Relaxed structures: SnNbS4

In SnNbS4, one Nb atom in 4 was replaced by Al, Cr or In. All runs used one cell of 24 atoms, in which the atoms and the lattice relaxed.

SnNbS4 (P3m1), relaxed in rev-vdW-DF2 (VASP):
{"group": "P3m1", "cell": {"a": 3.523, "c": 11.84}, "sites": [["Nb", "1a", 0, 0, 0.8738], ["S", "1a", 0, 0, 0.2462], ["S", "1b", "1/3", "2/3", 0.5061], ["S", "1b", "1/3", "2/3", 0.9983], ["S", "1c", "2/3", "1/3", 0.7494], ["Sn", "1c", "2/3", "1/3", 0.3761]]}

SnNbS4 (P3m1), relaxed in LDA (SIESTA):
{"group": "P3m1", "cell": {"a": 3.481, "c": 11.336}, "sites": [["Nb", "1c", "2/3", "1/3", 0.8732], ["S", "1a", 0, 0, 0.0023], ["S", "1a", 0, 0, 0.5133], ["S", "1b", "1/3", "2/3", 0.7443], ["S", "1c", "2/3", "1/3", 0.2404], ["Sn", "1b", "1/3", "2/3", 0.3766]]}

Al substituting for Nb in SnNbS4 (P3m1), 1 in 4, relaxed in rev-vdW-DF2 (VASP):
{"group": "P3m1", "cell": {"a": 7.116, "c": 11.736}, "sites": [["Al", "1a", 0, 0, 0.1244], ["Nb", "3d", 0.5004, 0.0007, 0.1275], ["S", "1a", 0, 0, 0.7537], ["S", "1b", "1/3", "2/3", 0.2516], ["S", "1c", "2/3", "1/3", 0.0027], ["S", "1c", "2/3", "1/3", 0.4929], ["S", "3d", 0.0002, 0.5001, 0.7534], ["S", "3d", 0.165, 0.3301, 0.0087], ["S", "3d", 0.1666, 0.3331, 0.4931], ["S", "3d", 0.3275, 0.1638, 0.2443], ["Sn", "1b", "1/3", "2/3", 0.6232], ["Sn", "3d", 0.3334, 0.1667, 0.6235]]}

Al substituting for Nb in SnNbS4 (P3m1), 1 in 4, relaxed in LDA (SIESTA):
{"group": "P3m1", "cell": {"a": 7.038, "c": 11.229}, "sites": [["Al", "1a", 0, 0, 0.1236], ["Nb", "3d", 0.5005, 0.001, 0.1283], ["S", "1a", 0, 0, 0.7596], ["S", "1b", "1/3", "2/3", 0.257], ["S", "1c", "2/3", "1/3", 0.4861], ["S", "1c", "2/3", "1/3", 0.9989], ["S", "3d", 0.0001, 0.5001, 0.7593], ["S", "3d", 0.1657, 0.3314, 0.0043], ["S", "3d", 0.1666, 0.3332, 0.4863], ["S", "3d", 0.3274, 0.1637, 0.2492], ["Sn", "1b", "1/3", "2/3", 0.6229], ["Sn", "3d", 0.3335, 0.1668, 0.6232]]}

Cr substituting for Nb in SnNbS4 (P3m1), 1 in 4, spin-polarized, relaxed in rev-vdW-DF2 (VASP):
{"group": "P3m1", "cell": {"a": 7.064, "c": 11.761}, "sites": [["Cr", "1a", 0, 0, 0.1262], ["Nb", "3d", 0.5, 0, 0.1266], ["S", "1a", 0, 0, 0.754], ["S", "1b", "1/3", "2/3", 0.251], ["S", "1c", "2/3", "1/3", 0.0023], ["S", "1c", "2/3", "1/3", 0.4927], ["S", "3d", 0.1632, 0.3265, 0.0065], ["S", "3d", 0.1667, 0.3335, 0.493], ["S", "3d", 0.3264, 0.1632, 0.2463], ["S", "3d", 0.5, 0.0001, 0.7541], ["Sn", "1b", "1/3", "2/3", 0.6237], ["Sn", "3d", 0.3333, 0.1666, 0.6236]]}

Cr substituting for Nb in SnNbS4 (P3m1), 1 in 4, spin-polarized, relaxed in LDA (SIESTA):
{"group": "P3m1", "cell": {"a": 6.97, "c": 11.254}, "sites": [["Cr", "1a", 0, 0, 0.1271], ["Nb", "3d", 0.0001, 0.5, 0.1271], ["S", "1a", 0, 0, 0.7603], ["S", "1b", "1/3", "2/3", 0.2564], ["S", "1c", "2/3", "1/3", 0.4854], ["S", "1c", "2/3", "1/3", 0.998], ["S", "3d", 0.1621, 0.3243, 0.0027], ["S", "3d", 0.1668, 0.3335, 0.4857], ["S", "3d", 0.3246, 0.1623, 0.2511], ["S", "3d", 0.5, 0, 0.7602], ["Sn", "1b", "1/3", "2/3", 0.6232], ["Sn", "3d", 0.3333, 0.1667, 0.6232]]}

In substituting for Nb in SnNbS4 (P3m1), 1 in 4, relaxed in rev-vdW-DF2 (VASP):
{"group": "P3m1", "cell": {"a": 7.21, "c": 11.696}, "sites": [["In", "1a", 0, 0, 0.1204], ["Nb", "3d", 0.5007, 0.0013, 0.1285], ["S", "1a", 0, 0, 0.7531], ["S", "1b", "1/3", "2/3", 0.2512], ["S", "1c", "2/3", "1/3", 0.0044], ["S", "1c", "2/3", "1/3", 0.494], ["S", "3d", 0.1666, 0.3331, 0.4941], ["S", "3d", 0.1774, 0.3548, 0.0036], ["S", "3d", 0.3479, 0.174, 0.2492], ["S", "3d", 0.5, 0, 0.7524], ["Sn", "1b", "1/3", "2/3", 0.6232], ["Sn", "3d", 0.3333, 0.1667, 0.6235]]}

In substituting for Nb in SnNbS4 (P3m1), 1 in 4, relaxed in LDA (SIESTA):
{"group": "P3m1", "cell": {"a": 7.13, "c": 11.183}, "sites": [["In", "1a", 0, 0, 0.118], ["Nb", "3d", 0.5009, 0.0019, 0.1292], ["S", "1a", 0, 0, 0.7596], ["S", "1b", "1/3", "2/3", 0.2563], ["S", "1c", "2/3", "1/3", 0.0002], ["S", "1c", "2/3", "1/3", 0.4872], ["S", "3d", 0.1666, 0.3331, 0.4876], ["S", "3d", 0.1785, 0.357, 0.9985], ["S", "3d", 0.3474, 0.1737, 0.2541], ["S", "3d", 0.5001, 0.0002, 0.7588], ["Sn", "1b", "1/3", "2/3", 0.6233], ["Sn", "3d", 0.3333, 0.1666, 0.6238]]}
